Relaxed structures: AlN

In AlN, one Al atom in 36 was replaced by Li or Sb. All runs used one cell of 72 atoms, in which the atoms and the lattice relaxed.

AlN (P63mc), relaxed in r2SCAN+D3(BJ):
{"group": "P6_3mc", "cell": {"a": 3.098, "c": 4.961}, "sites": [["Al", "2b", "1/3", "2/3", 0.0016], ["N", "2b", "1/3", "2/3", 0.3834]]}

Li substituting for Al in AlN (P63mc), 1 in 36, spin-polarized, relaxed in r2SCAN:
{"group": "P3m1", "cell": {"a": 9.34, "c": 9.965}, "sites": [["Al", "1a", 0, 0, 0.9997], ["Al", "1b", "1/3", "2/3", 0.4996], ["Al", "1b", "1/3", "2/3", 0.9987], ["Al", "1c", "2/3", "1/3", 0.4992], ["Al", "1c", "2/3", "1/3", 0.9986], ["Al", "3d", 0.1109, 0.5554, 0.749], ["Al", "3d", 0.1113, 0.5557, 0.249], ["Al", "3d", 0.1115, 0.223, 0.7493], ["Al", "3d", 0.1132, 0.2265, 0.2497], ["Al", "3d", 0.4444, 0.2222, 0.7492], ["Al", "3d", 0.4449, 0.2225, 0.2487], ["Al", "6e", 0.3341, 0.0004, 0.9993], ["Al", "6e", 0.3345, 0.0013, 0.4982], ["Li", "1a", 0, 0, 0.5138], ["N", "1a", 0, 0, 0.2908], ["N", "1a", 0, 0, 0.8076], ["N", "1b", "1/3", "2/3", 0.3085], ["N", "1b", "1/3", "2/3", 0.8079], ["N", "1c", "2/3", "1/3", 0.3083], ["N", "1c", "2/3", "1/3", 0.8081], ["N", "3d", 0.1108, 0.5554, 0.5583], ["N", "3d", 0.1114, 0.2228, 0.058], ["N", "3d", 0.1114, 0.5557, 0.0585], ["N", "3d", 0.1202, 0.2403, 0.5616], ["N", "3d", 0.4448, 0.2224, 0.0583], ["N", "3d", 0.4451, 0.2225, 0.5582], ["N", "6e", 0.334, 0.0005, 0.8092], ["N", "6e", 0.3344, 0.0005, 0.3076]]}

Li substituting for Al in AlN (P63mc), 1 in 36, spin-polarized, relaxed in PBEsol:
{"group": "P3m1", "cell": {"a": 9.36, "c": 9.973}, "sites": [["Al", "1a", 0, 0, 0.0011], ["Al", "1b", "1/3", "2/3", 0.4995], ["Al", "1b", "1/3", "2/3", 0.9988], ["Al", "1c", "2/3", "1/3", 0.4992], ["Al", "1c", "2/3", "1/3", 0.9987], ["Al", "3d", 0.1109, 0.5555, 0.7493], ["Al", "3d", 0.1113, 0.2226, 0.7498], ["Al", "3d", 0.1114, 0.5557, 0.249], ["Al", "3d", 0.112, 0.224, 0.2504], ["Al", "3d", 0.4444, 0.2222, 0.7494], ["Al", "3d", 0.4448, 0.2224, 0.2487], ["Al", "6e", 0.3339, 0.0003, 0.9997], ["Al", "6e", 0.3346, 0.0015, 0.4979], ["Li", "1a", 0, 0, 0.5073], ["N", "1a", 0, 0, 0.2941], ["N", "1a", 0, 0, 0.8083], ["N", "1b", "1/3", "2/3", 0.3083], ["N", "1b", "1/3", "2/3", 0.8078], ["N", "1c", "2/3", "1/3", 0.3081], ["N", "1c", "2/3", "1/3", 0.8079], ["N", "3d", 0.1109, 0.5554, 0.5582], ["N", "3d", 0.1115, 0.5557, 0.0582], ["N", "3d", 0.1116, 0.2231, 0.0578], ["N", "3d", 0.1203, 0.2406, 0.5618], ["N", "3d", 0.4448, 0.2224, 0.0581], ["N", "3d", 0.4451, 0.2226, 0.5581], ["N", "6e", 0.334, 0.0005, 0.8091], ["N", "6e", 0.3344, 0.0005, 0.3074]]}

Li substituting for Al in AlN (P63mc), 1 in 36, spin-polarized, relaxed in r2SCAN+D3(BJ):
{"group": "P3m1", "cell": {"a": 9.312, "c": 9.928}, "sites": [["Al", "1a", 0, 0, 0.9997], ["Al", "1b", "1/3", "2/3", 0.4997], ["Al", "1b", "1/3", "2/3", 0.9987], ["Al", "1c", "2/3", "1/3", 0.4993], ["Al", "1c", "2/3", "1/3", 0.9987], ["Al", "3d", 0.1109, 0.5554, 0.7491], ["Al", "3d", 0.1114, 0.5557, 0.249], ["Al", "3d", 0.1114, 0.2228, 0.7493], ["Al", "3d", 0.1132, 0.2263, 0.25], ["Al", "3d", 0.4443, 0.2222, 0.7493], ["Al", "3d", 0.4449, 0.2225, 0.2487], ["Al", "6e", 0.334, 0.0004, 0.9994], ["Al", "6e", 0.3345, 0.0014, 0.4982], ["Li", "1a", 0, 0, 0.5132], ["N", "1a", 0, 0, 0.2918], ["N", "1a", 0, 0, 0.8076], ["N", "1b", "1/3", "2/3", 0.3084], ["N", "1b", "1/3", "2/3", 0.8079], ["N", "1c", "2/3", "1/3", 0.3082], ["N", "1c", "2/3", "1/3", 0.808], ["N", "3d", 0.1108, 0.5554, 0.5582], ["N", "3d", 0.1113, 0.2227, 0.0581], ["N", "3d", 0.1114, 0.5557, 0.0584], ["N", "3d", 0.1199, 0.2397, 0.5613], ["N", "3d", 0.4448, 0.2224, 0.0582], ["N", "3d", 0.4451, 0.2226, 0.5582], ["N", "6e", 0.3339, 0.0004, 0.8092], ["N", "6e", 0.3345, 0.0006, 0.3076]]}

Li substituting for Al in AlN (P63mc), 1 in 36, spin-polarized, relaxed in HISS:
{"group": "P3m1", "cell": {"a": 9.296, "c": 9.903}, "sites": [["Al", "1a", 0, 0, 0.9985], ["Al", "1b", "1/3", "2/3", 0.5001], ["Al", "1b", "1/3", "2/3", 0.9988], ["Al", "1c", "2/3", "1/3", 0.4995], ["Al", "1c", "2/3", "1/3", 0.9987], ["Al", "3d", 0.1108, 0.5554, 0.7489], ["Al", "3d", 0.1113, 0.5557, 0.2493], ["Al", "3d", 0.1116, 0.2233, 0.7493], ["Al", "3d", 0.1149, 0.2297, 0.2486], ["Al", "3d", 0.4444, 0.2222, 0.7493], ["Al", "3d", 0.445, 0.2225, 0.2488], ["Al", "6e", 0.3341, 0.0005, 0.9991], ["Al", "6e", 0.3344, 0.0011, 0.4988], ["Li", "1a", 0, 0, 0.519], ["N", "1a", 0, 0, 0.2872], ["N", "1a", 0, 0, 0.8072], ["N", "1b", "1/3", "2/3", 0.3084], ["N", "1b", "1/3", "2/3", 0.8078], ["N", "1c", "2/3", "1/3", 0.3082], ["N", "1c", "2/3", "1/3", 0.808], ["N", "3d", 0.1107, 0.5554, 0.558], ["N", "3d", 0.1113, 0.2226, 0.058], ["N", "3d", 0.1114, 0.5557, 0.0585], ["N", "3d", 0.12, 0.2399, 0.5615], ["N", "3d", 0.4448, 0.2224, 0.0583], ["N", "3d", 0.4451, 0.2226, 0.558], ["N", "6e", 0.3341, 0.0005, 0.8092], ["N", "6e", 0.3344, 0.0005, 0.3077]]}

Sb substituting for Al in AlN (P63mc), 1 in 36, relaxed in r2SCAN:
{"group": "P3m1", "cell": {"a": 9.351, "c": 10.058}, "sites": [["Al", "1a", 0, 0, 0.0233], ["Al", "1b", "1/3", "2/3", 0.0006], ["Al", "1b", "1/3", "2/3", 0.4988], ["Al", "1c", "2/3", "1/3", 0.0001], ["Al", "1c", "2/3", "1/3", 0.4986], ["Al", "3d", 0.1112, 0.5556, 0.2498], ["Al", "3d", 0.1112, 0.5556, 0.749], ["Al", "3d", 0.1116, 0.2231, 0.7649], ["Al", "3d", 0.1136, 0.2272, 0.2348], ["Al", "3d", 0.4432, 0.2216, 0.2499], ["Al", "3d", 0.4456, 0.2228, 0.7492], ["Al", "6e", 0.0005, 0.3359, 0.5005], ["Al", "6e", 0.3377, 0.0009, 0.9971], ["N", "1a", 0, 0, 0.2271], ["N", "1a", 0, 0, 0.8172], ["N", "1b", "1/3", "2/3", 0.3094], ["N", "1b", "1/3", "2/3", 0.8095], ["N", "1c", "2/3", "1/3", 0.3093], ["N", "1c", "2/3", "1/3", 0.8092], ["N", "3d", 0.1109, 0.5555, 0.0607], ["N", "3d", 0.112, 0.556, 0.5589], ["N", "3d", 0.1185, 0.2369, 0.5748], ["N", "3d", 0.1185, 0.2369, 0.0465], ["N", "3d", 0.4442, 0.2221, 0.5584], ["N", "3d", 0.4446, 0.2223, 0.0602], ["N", "6e", 0.0014, 0.332, 0.3101], ["N", "6e", 0.338, 0.0026, 0.8092], ["Sb", "1a", 0, 0, 0.4943]]}

Sb substituting for Al in AlN (P63mc), 1 in 36, relaxed in PBEsol:
{"group": "P3m1", "cell": {"a": 9.371, "c": 10.063}, "sites": [["Al", "1a", 0, 0, 0.0223], ["Al", "1b", "1/3", "2/3", 0.0008], ["Al", "1b", "1/3", "2/3", 0.4989], ["Al", "1c", "2/3", "1/3", 0.0002], ["Al", "1c", "2/3", "1/3", 0.4986], ["Al", "3d", 0.1111, 0.5556, 0.2501], ["Al", "3d", 0.1113, 0.5556, 0.7489], ["Al", "3d", 0.1115, 0.223, 0.7649], ["Al", "3d", 0.1139, 0.2278, 0.2351], ["Al", "3d", 0.4432, 0.2216, 0.2501], ["Al", "3d", 0.4456, 0.2228, 0.7491], ["Al", "6e", 0.0005, 0.3358, 0.5007], ["Al", "6e", 0.3379, 0.0011, 0.9972], ["N", "1a", 0, 0, 0.2284], ["N", "1a", 0, 0, 0.8177], ["N", "1b", "1/3", "2/3", 0.3093], ["N", "1b", "1/3", "2/3", 0.8095], ["N", "1c", "2/3", "1/3", 0.3091], ["N", "1c", "2/3", "1/3", 0.8092], ["N", "3d", 0.111, 0.5555, 0.0608], ["N", "3d", 0.1121, 0.556, 0.5587], ["N", "3d", 0.1182, 0.2365, 0.0464], ["N", "3d", 0.1186, 0.2371, 0.5747], ["N", "3d", 0.4443, 0.2221, 0.5582], ["N", "3d", 0.4446, 0.2223, 0.0602], ["N", "6e", 0.0013, 0.332, 0.3101], ["N", "6e", 0.3381, 0.0027, 0.809], ["Sb", "1a", 0, 0, 0.4922]]}

Sb substituting for Al in AlN (P63mc), 1 in 36, relaxed in r2SCAN+D3(BJ):
{"group": "P3m1", "cell": {"a": 9.323, "c": 10.022}, "sites": [["Al", "1a", 0, 0, 0.0233], ["Al", "1b", "1/3", "2/3", 0.0007], ["Al", "1b", "1/3", "2/3", 0.4988], ["Al", "1c", "2/3", "1/3", 0.0002], ["Al", "1c", "2/3", "1/3", 0.4986], ["Al", "3d", 0.1111, 0.5556, 0.2499], ["Al", "3d", 0.1112, 0.5556, 0.749], ["Al", "3d", 0.1115, 0.2231, 0.7651], ["Al", "3d", 0.1137, 0.2274, 0.2347], ["Al", "3d", 0.4432, 0.2216, 0.25], ["Al", "3d", 0.4456, 0.2228, 0.7491], ["Al", "6e", 0.0006, 0.3359, 0.5006], ["Al", "6e", 0.3379, 0.001, 0.9971], ["N", "1a", 0, 0, 0.2267], ["N", "1a", 0, 0, 0.8173], ["N", "1b", "1/3", "2/3", 0.3094], ["N", "1b", "1/3", "2/3", 0.8095], ["N", "1c", "2/3", "1/3", 0.3093], ["N", "1c", "2/3", "1/3", 0.8092], ["N", "3d", 0.1109, 0.5555, 0.0608], ["N", "3d", 0.1121, 0.556, 0.5588], ["N", "3d", 0.1184, 0.2368, 0.575], ["N", "3d", 0.1185, 0.237, 0.0463], ["N", "3d", 0.4442, 0.2221, 0.5583], ["N", "3d", 0.4446, 0.2223, 0.0602], ["N", "6e", 0.0014, 0.332, 0.3101], ["N", "6e", 0.3381, 0.0027, 0.8091], ["Sb", "1a", 0, 0, 0.4939]]}

Sb substituting for Al in AlN (P63mc), 1 in 36, relaxed in HSE06:
{"group": "P3m1", "cell": {"a": 9.342, "c": 10.039}, "sites": [["Al", "1a", 0, 0, 0.0234], ["Al", "1b", "1/3", "2/3", 0.0008], ["Al", "1b", "1/3", "2/3", 0.4988], ["Al", "1c", "2/3", "1/3", 0.0003], ["Al", "1c", "2/3", "1/3", 0.4986], ["Al", "3d", 0.1111, 0.5556, 0.25], ["Al", "3d", 0.1112, 0.5556, 0.749], ["Al", "3d", 0.1115, 0.223, 0.7653], ["Al", "3d", 0.1135, 0.227, 0.2346], ["Al", "3d", 0.4431, 0.2215, 0.25], ["Al", "3d", 0.4456, 0.2228, 0.7492], ["Al", "6e", 0.0006, 0.3358, 0.5006], ["Al", "6e", 0.3379, 0.001, 0.9972], ["N", "1a", 0, 0, 0.2259], ["N", "1a", 0, 0, 0.8172], ["N", "1b", "1/3", "2/3", 0.3093], ["N", "1b", "1/3", "2/3", 0.8095], ["N", "1c", "2/3", "1/3", 0.3092], ["N", "1c", "2/3", "1/3", 0.8092], ["N", "3d", 0.1109, 0.5555, 0.0608], ["N", "3d", 0.1121, 0.556, 0.5587], ["N", "3d", 0.1177, 0.2354, 0.5748], ["N", "3d", 0.1186, 0.2372, 0.0461], ["N", "3d", 0.4442, 0.2221, 0.5583], ["N", "3d", 0.4446, 0.2223, 0.0601], ["N", "6e", 0.0014, 0.3319, 0.3102], ["N", "6e", 0.3381, 0.0026, 0.809], ["Sb", "1a", 0, 0, 0.4947]]}

Sb substituting for Al in AlN (P63mc), 1 in 36, relaxed in HISS:
{"group": "P3m1", "cell": {"a": 9.302, "c": 9.994}, "sites": [["Al", "1a", 0, 0, 0.0237], ["Al", "1b", "1/3", "2/3", 0.0009], ["Al", "1b", "1/3", "2/3", 0.4988], ["Al", "1c", "2/3", "1/3", 0.0004], ["Al", "1c", "2/3", "1/3", 0.4986], ["Al", "3d", 0.1111, 0.5556, 0.25], ["Al", "3d", 0.1112, 0.5556, 0.7491], ["Al", "3d", 0.1115, 0.223, 0.7657], ["Al", "3d", 0.1133, 0.2265, 0.2343], ["Al", "3d", 0.443, 0.2215, 0.2501], ["Al", "3d", 0.4456, 0.2228, 0.7493], ["Al", "6e", 0.0006, 0.3357, 0.5007], ["Al", "6e", 0.3379, 0.0009, 0.9972], ["N", "1a", 0, 0, 0.2238], ["N", "1a", 0, 0, 0.8171], ["N", "1b", "1/3", "2/3", 0.3093], ["N", "1b", "1/3", "2/3", 0.8095], ["N", "1c", "2/3", "1/3", 0.3092], ["N", "1c", "2/3", "1/3", 0.8092], ["N", "3d", 0.1108, 0.5554, 0.0607], ["N", "3d", 0.1121, 0.556, 0.5587], ["N", "3d", 0.117, 0.234, 0.5749], ["N", "3d", 0.1188, 0.2376, 0.0458], ["N", "3d", 0.4441, 0.222, 0.5583], ["N", "3d", 0.4446, 0.2223, 0.0601], ["N", "6e", 0.0015, 0.3318, 0.3102], ["N", "6e", 0.3382, 0.0026, 0.809], ["Sb", "1a", 0, 0, 0.4961]]}
